Relaxed structures: Ca2Ni3GaSi4

In Ca2Ni3GaSi4, one Ni atom in 9 (4-fold site) was replaced by Co, Pd or Ag. All runs used one cell of 30 atoms, in which the atoms and the lattice relaxed.

Ca2Ni3GaSi4 (C222), relaxed in r2SCAN:
{"group": "C222", "cell": {"a": 5.597, "b": 5.601, "c": 9.896}, "sites": [["Ca", "4k", 0.25, 0.25, 0.7424], ["Ga", "2b", 0, 0.5, 0], ["Ni", "2a", 0, 0, 0], ["Ni", "4k", 0.25, 0.25, 0.379], ["Si", "2c", 0, 0.5, 0.5], ["Si", "2d", 0, 0, 0.5], ["Si", "4k", 0.25, 0.25, 0.1464]]}

Ca2Ni3GaSi4 (started in C222), relaxed in PBEsol (doubtful: it relaxed to a cell whose proportions differ from the given one's by over 8%):
{"group": "P-4m2", "cell": {"a": 3.935, "c": 9.859}, "sites": [["Ca", "2g", 0, 0.5, 0.7427], ["Ga", "1b", 0.5, 0.5, 0], ["Ni", "1a", 0, 0, 0], ["Ni", "2g", 0, 0.5, 0.3784], ["Si", "1c", 0.5, 0.5, 0.5], ["Si", "1d", 0, 0, 0.5], ["Si", "2g", 0, 0.5, 0.1472]]}

Ca2Ni3GaSi4 (C222), relaxed in r2SCAN+rVV10:
{"group": "C222", "cell": {"a": 5.58, "b": 5.584, "c": 9.875}, "sites": [["Ca", "4k", 0.25, 0.25, 0.7425], ["Ga", "2b", 0, 0.5, 0], ["Ni", "2a", 0, 0, 0], ["Ni", "4k", 0.25, 0.25, 0.3787], ["Si", "2c", 0, 0.5, 0.5], ["Si", "2d", 0, 0, 0.5], ["Si", "4k", 0.25, 0.25, 0.1465]]}

Ca2Ni3GaSi4 (C222), relaxed in HSE06:
{"group": "C222", "cell": {"a": 5.608, "b": 5.622, "c": 9.858}, "sites": [["Ca", "4k", 0.25, 0.25, 0.7425], ["Ga", "2b", 0, 0.5, 0], ["Ni", "2a", 0, 0, 0], ["Ni", "4k", 0.25, 0.25, 0.381], ["Si", "2c", 0, 0.5, 0.5], ["Si", "2d", 0, 0, 0.5], ["Si", "4k", 0.25, 0.25, 0.1471]]}

Co substituting for Ni (4-fold site) in Ca2Ni3GaSi4 (C222), 1 in 9, relaxed in r2SCAN:
{"group": "C222", "cell": {"a": 5.577, "b": 16.794, "c": 9.916}, "sites": [["Ca", "4k", 0.25, 0.25, 0.7435], ["Ca", "8l", 0.2473, 0.4159, 0.2586], ["Co", "2a", 0, 0, 0], ["Ga", "2b", 0, 0.5, 0], ["Ga", "4g", 0, 0.1658, 0], ["Ni", "4g", 0, 0.3354, 0], ["Ni", "4k", 0.25, 0.25, 0.3782], ["Ni", "8l", 0.2493, 0.0833, 0.6212], ["Si", "2c", 0, 0.5, 0.5], ["Si", "2d", 0, 0, 0.5], ["Si", "4h", 0, 0.1669, 0.5], ["Si", "4h", 0, 0.3331, 0.5], ["Si", "4k", 0.25, 0.25, 0.1451], ["Si", "8l", 0.2437, 0.0809, 0.8541]]}

Co substituting for Ni (4-fold site) in Ca2Ni3GaSi4 (C222), 1 in 9, relaxed in PBEsol (doubtful: it relaxed to a cell whose proportions differ from the given one's by over 8%):
{"group": "C222", "cell": {"a": 5.543, "b": 16.695, "c": 9.877}, "sites": [["Ca", "4k", 0.25, 0.25, 0.744], ["Ca", "8l", 0.2474, 0.4159, 0.2583], ["Co", "2a", 0, 0, 0], ["Ga", "2b", 0, 0.5, 0], ["Ga", "4g", 0, 0.1656, 0], ["Ni", "4g", 0, 0.3354, 0], ["Ni", "4k", 0.25, 0.25, 0.3774], ["Ni", "8l", 0.2494, 0.0834, 0.6217], ["Si", "2c", 0, 0.5, 0.5], ["Si", "2d", 0, 0, 0.5], ["Si", "4h", 0, 0.167, 0.5], ["Si", "4h", 0, 0.333, 0.5], ["Si", "4k", 0.25, 0.25, 0.1456], ["Si", "8l", 0.2437, 0.0809, 0.8531]]}

Co substituting for Ni (4-fold site) in Ca2Ni3GaSi4 (C222), 1 in 9, relaxed in r2SCAN+rVV10:
{"group": "C222", "cell": {"a": 5.561, "b": 16.742, "c": 9.893}, "sites": [["Ca", "4k", 0.25, 0.25, 0.7436], ["Ca", "8l", 0.2474, 0.4159, 0.2585], ["Co", "2a", 0, 0, 0], ["Ga", "2b", 0, 0.5, 0], ["Ga", "4g", 0, 0.1658, 0], ["Ni", "4g", 0, 0.3354, 0], ["Ni", "4k", 0.25, 0.25, 0.3779], ["Ni", "8l", 0.2493, 0.0834, 0.6215], ["Si", "2c", 0, 0.5, 0.5], ["Si", "2d", 0, 0, 0.5], ["Si", "4h", 0, 0.167, 0.5], ["Si", "4h", 0, 0.3331, 0.5], ["Si", "4k", 0.25, 0.25, 0.1451], ["Si", "8l", 0.2438, 0.081, 0.8539]]}

Co substituting for Ni (4-fold site) in Ca2Ni3GaSi4 (C222), 1 in 9, relaxed in HSE06:
{"group": "C222", "cell": {"a": 5.588, "b": 16.83, "c": 9.885}, "sites": [["Ca", "4k", 0.25, 0.25, 0.7435], ["Ca", "8l", 0.2454, 0.4155, 0.2585], ["Co", "2a", 0, 0, 0], ["Ga", "2b", 0, 0.5, 0], ["Ga", "4g", 0, 0.1661, 0], ["Ni", "4g", 0, 0.3365, 0], ["Ni", "4k", 0.25, 0.25, 0.3805], ["Ni", "8l", 0.2486, 0.0831, 0.6196], ["Si", "2c", 0, 0.5, 0.5], ["Si", "2d", 0, 0, 0.5], ["Si", "4h", 0, 0.1667, 0.5], ["Si", "4h", 0, 0.3334, 0.5], ["Si", "4k", 0.25, 0.25, 0.1458], ["Si", "8l", 0.2397, 0.0797, 0.8537]]}

Co substituting for Ni (4-fold site) in Ca2Ni3GaSi4 (C222), 1 in 9, relaxed in HSE12s:
{"group": "C222", "cell": {"a": 5.597, "b": 16.823, "c": 9.849}, "sites": [["Ca", "4k", 0.25, 0.25, 0.743], ["Ca", "8l", 0.2439, 0.4156, 0.2582], ["Co", "2a", 0, 0, 0], ["Ga", "2b", 0, 0.5, 0], ["Ga", "4g", 0, 0.1673, 0], ["Ni", "4g", 0, 0.3354, 0], ["Ni", "4k", 0.25, 0.25, 0.3823], ["Ni", "8l", 0.248, 0.0829, 0.6187], ["Si", "2c", 0, 0.5, 0.5], ["Si", "2d", 0, 0, 0.5], ["Si", "4h", 0, 0.1664, 0.5], ["Si", "4h", 0, 0.3337, 0.5], ["Si", "4k", 0.25, 0.25, 0.147], ["Si", "8l", 0.2378, 0.0795, 0.8546]]}

Pd substituting for Ni (4-fold site) in Ca2Ni3GaSi4 (C222), 1 in 9, relaxed in r2SCAN:
{"group": "C222", "cell": {"a": 5.628, "b": 16.909, "c": 9.894}, "sites": [["Ca", "4k", 0.25, 0.25, 0.7404], ["Ca", "8l", 0.2459, 0.0829, 0.2588], ["Ga", "2b", 0, 0.5, 0], ["Ga", "4g", 0, 0.1681, 0], ["Ni", "4g", 0, 0.331, 0], ["Ni", "4k", 0.25, 0.25, 0.3805], ["Ni", "8l", 0.2487, 0.4164, 0.6196], ["Pd", "2a", 0, 0, 0], ["Si", "2c", 0, 0.5, 0.5], ["Si", "2d", 0, 0, 0.5], ["Si", "4h", 0, 0.1667, 0.5], ["Si", "4h", 0, 0.3332, 0.5], ["Si", "4k", 0.25, 0.25, 0.1481], ["Si", "8l", 0.2373, 0.4123, 0.8508]]}

Pd substituting for Ni (4-fold site) in Ca2Ni3GaSi4 (C222), 1 in 9, relaxed in PBEsol (doubtful: it relaxed to a cell whose proportions differ from the given one's by over 8%):
{"group": "C222", "cell": {"a": 5.593, "b": 16.807, "c": 9.857}, "sites": [["Ca", "4k", 0.25, 0.25, 0.7407], ["Ca", "8l", 0.246, 0.0829, 0.2587], ["Ga", "2b", 0, 0.5, 0], ["Ga", "4g", 0, 0.1681, 0], ["Ni", "4g", 0, 0.331, 0], ["Ni", "4k", 0.25, 0.25, 0.38], ["Ni", "8l", 0.2489, 0.4164, 0.6201], ["Pd", "2a", 0, 0, 0], ["Si", "2c", 0, 0.5, 0.5], ["Si", "2d", 0, 0, 0.5], ["Si", "4h", 0, 0.1667, 0.5], ["Si", "4h", 0, 0.3333, 0.5], ["Si", "4k", 0.25, 0.25, 0.1491], ["Si", "8l", 0.2377, 0.4124, 0.8501]]}

Pd substituting for Ni (4-fold site) in Ca2Ni3GaSi4 (C222), 1 in 9, relaxed in r2SCAN+rVV10:
{"group": "C222", "cell": {"a": 5.611, "b": 16.854, "c": 9.873}, "sites": [["Ca", "4k", 0.25, 0.25, 0.7404], ["Ca", "8l", 0.2458, 0.0829, 0.2588], ["Ga", "2b", 0, 0.5, 0], ["Ga", "4g", 0, 0.1681, 0], ["Ni", "4g", 0, 0.331, 0], ["Ni", "4k", 0.25, 0.25, 0.3802], ["Ni", "8l", 0.2487, 0.4164, 0.6199], ["Pd", "2a", 0, 0, 0], ["Si", "2c", 0, 0.5, 0.5], ["Si", "2d", 0, 0, 0.5], ["Si", "4h", 0, 0.1667, 0.5], ["Si", "4h", 0, 0.3332, 0.5], ["Si", "4k", 0.25, 0.25, 0.1482], ["Si", "8l", 0.2374, 0.4123, 0.8507]]}

Pd substituting for Ni (4-fold site) in Ca2Ni3GaSi4 (C222), 1 in 9, relaxed in HSE06:
{"group": "C222", "cell": {"a": 5.645, "b": 16.942, "c": 9.859}, "sites": [["Ca", "4k", 0.25, 0.25, 0.7406], ["Ca", "8l", 0.2454, 0.0829, 0.259], ["Ga", "2b", 0, 0.5, 0], ["Ga", "4g", 0, 0.1677, 0], ["Ni", "4g", 0, 0.3313, 0], ["Ni", "4k", 0.25, 0.25, 0.3824], ["Ni", "8l", 0.2486, 0.4163, 0.6174], ["Pd", "2a", 0, 0, 0], ["Si", "2c", 0, 0.5, 0.5], ["Si", "2d", 0, 0, 0.5], ["Si", "4h", 0, 0.1668, 0.5], ["Si", "4h", 0, 0.3331, 0.5], ["Si", "4k", 0.25, 0.25, 0.1486], ["Si", "8l", 0.2365, 0.4121, 0.8498]]}

Pd substituting for Ni (4-fold site) in Ca2Ni3GaSi4 (C222), 1 in 9, relaxed in HSE12s:
{"group": "C222", "cell": {"a": 5.65, "b": 16.936, "c": 9.827}, "sites": [["Ca", "4k", 0.25, 0.25, 0.7405], ["Ca", "8l", 0.2451, 0.0829, 0.259], ["Ga", "2b", 0, 0.5, 0], ["Ga", "4g", 0, 0.1675, 0], ["Ni", "4g", 0, 0.3314, 0], ["Ni", "4k", 0.25, 0.25, 0.3834], ["Ni", "8l", 0.2485, 0.4163, 0.6163], ["Pd", "2a", 0, 0, 0], ["Si", "2c", 0, 0.5, 0.5], ["Si", "2d", 0, 0, 0.5], ["Si", "4h", 0, 0.1668, 0.5], ["Si", "4h", 0, 0.3331, 0.5], ["Si", "4k", 0.25, 0.25, 0.1483], ["Si", "8l", 0.236, 0.412, 0.8498]]}

Ag substituting for Ni (4-fold site) in Ca2Ni3GaSi4 (C222), 1 in 9, relaxed in r2SCAN:
{"group": "C222", "cell": {"a": 5.654, "b": 16.945, "c": 9.92}, "sites": [["Ag", "2a", 0, 0, 0], ["Ca", "4k", 0.25, 0.25, 0.738], ["Ca", "8l", 0.243, 0.0826, 0.2603], ["Ga", "2b", 0, 0.5, 0], ["Ga", "4g", 0, 0.1699, 0], ["Ni", "4g", 0, 0.3295, 0], ["Ni", "4k", 0.25, 0.25, 0.381], ["Ni", "8l", 0.248, 0.4162, 0.6187], ["Si", "2c", 0, 0.5, 0.5], ["Si", "2d", 0, 0, 0.5], ["Si", "4h", 0, 0.1667, 0.5], ["Si", "4h", 0, 0.333, 0.5], ["Si", "4k", 0.25, 0.25, 0.1495], ["Si", "8l", 0.2287, 0.4093, 0.8486]]}

Ag substituting for Ni (4-fold site) in Ca2Ni3GaSi4 (C222), 1 in 9, relaxed in PBEsol (doubtful: it relaxed to a cell whose proportions differ from the given one's by over 8%):
{"group": "C222", "cell": {"a": 5.618, "b": 16.842, "c": 9.879}, "sites": [["Ag", "2a", 0, 0, 0], ["Ca", "4k", 0.25, 0.25, 0.7382], ["Ca", "8l", 0.2431, 0.0826, 0.26], ["Ga", "2b", 0, 0.5, 0], ["Ga", "4g", 0, 0.1699, 0], ["Ni", "4g", 0, 0.3294, 0], ["Ni", "4k", 0.25, 0.25, 0.3808], ["Ni", "8l", 0.2482, 0.4164, 0.6194], ["Si", "2c", 0, 0.5, 0.5], ["Si", "2d", 0, 0, 0.5], ["Si", "4h", 0, 0.1666, 0.5], ["Si", "4h", 0, 0.3332, 0.5], ["Si", "4k", 0.25, 0.25, 0.1508], ["Si", "8l", 0.2289, 0.4093, 0.8481]]}

Ag substituting for Ni (4-fold site) in Ca2Ni3GaSi4 (C222), 1 in 9, relaxed in r2SCAN+rVV10:
{"group": "C222", "cell": {"a": 5.636, "b": 16.894, "c": 9.896}, "sites": [["Ag", "2a", 0, 0, 0], ["Ca", "4k", 0.25, 0.25, 0.7381], ["Ca", "8l", 0.243, 0.0826, 0.2602], ["Ga", "2b", 0, 0.5, 0], ["Ga", "4g", 0, 0.1699, 0], ["Ni", "4g", 0, 0.3295, 0], ["Ni", "4k", 0.25, 0.25, 0.3808], ["Ni", "8l", 0.248, 0.4163, 0.619], ["Si", "2c", 0, 0.5, 0.5], ["Si", "2d", 0, 0, 0.5], ["Si", "4h", 0, 0.1667, 0.5], ["Si", "4h", 0, 0.333, 0.5], ["Si", "4k", 0.25, 0.25, 0.1497], ["Si", "8l", 0.2289, 0.4093, 0.8486]]}

Ag substituting for Ni (4-fold site) in Ca2Ni3GaSi4 (C222), 1 in 9, relaxed in HSE06:
{"group": "C222", "cell": {"a": 5.674, "b": 16.989, "c": 9.88}, "sites": [["Ag", "2a", 0, 0, 0], ["Ca", "4k", 0.25, 0.25, 0.738], ["Ca", "8l", 0.2424, 0.0826, 0.2608], ["Ga", "2b", 0, 0.5, 0], ["Ga", "4g", 0, 0.1697, 0], ["Ni", "4g", 0, 0.3296, 0], ["Ni", "4k", 0.25, 0.25, 0.3831], ["Ni", "8l", 0.2478, 0.4162, 0.6165], ["Si", "2c", 0, 0.5, 0.5], ["Si", "2d", 0, 0, 0.5], ["Si", "4h", 0, 0.1668, 0.5], ["Si", "4h", 0, 0.3329, 0.5], ["Si", "4k", 0.25, 0.25, 0.1503], ["Si", "8l", 0.2269, 0.4087, 0.8477]]}

Ag substituting for Ni (4-fold site) in Ca2Ni3GaSi4 (C222), 1 in 9, relaxed in HSE12s:
{"group": "C222", "cell": {"a": 5.676, "b": 16.999, "c": 9.846}, "sites": [["Ag", "2a", 0, 0, 0], ["Ca", "4k", 0.25, 0.25, 0.7379], ["Ca", "8l", 0.2421, 0.0826, 0.261], ["Ga", "2b", 0, 0.5, 0], ["Ga", "4g", 0, 0.1695, 0], ["Ni", "4g", 0, 0.3295, 0], ["Ni", "4k", 0.25, 0.25, 0.3843], ["Ni", "8l", 0.2477, 0.4161, 0.6152], ["Si", "2c", 0, 0.5, 0.5], ["Si", "2d", 0, 0, 0.5], ["Si", "4h", 0, 0.1668, 0.5], ["Si", "4h", 0, 0.3328, 0.5], ["Si", "4k", 0.25, 0.25, 0.1502], ["Si", "8l", 0.2261, 0.4086, 0.8476]]}
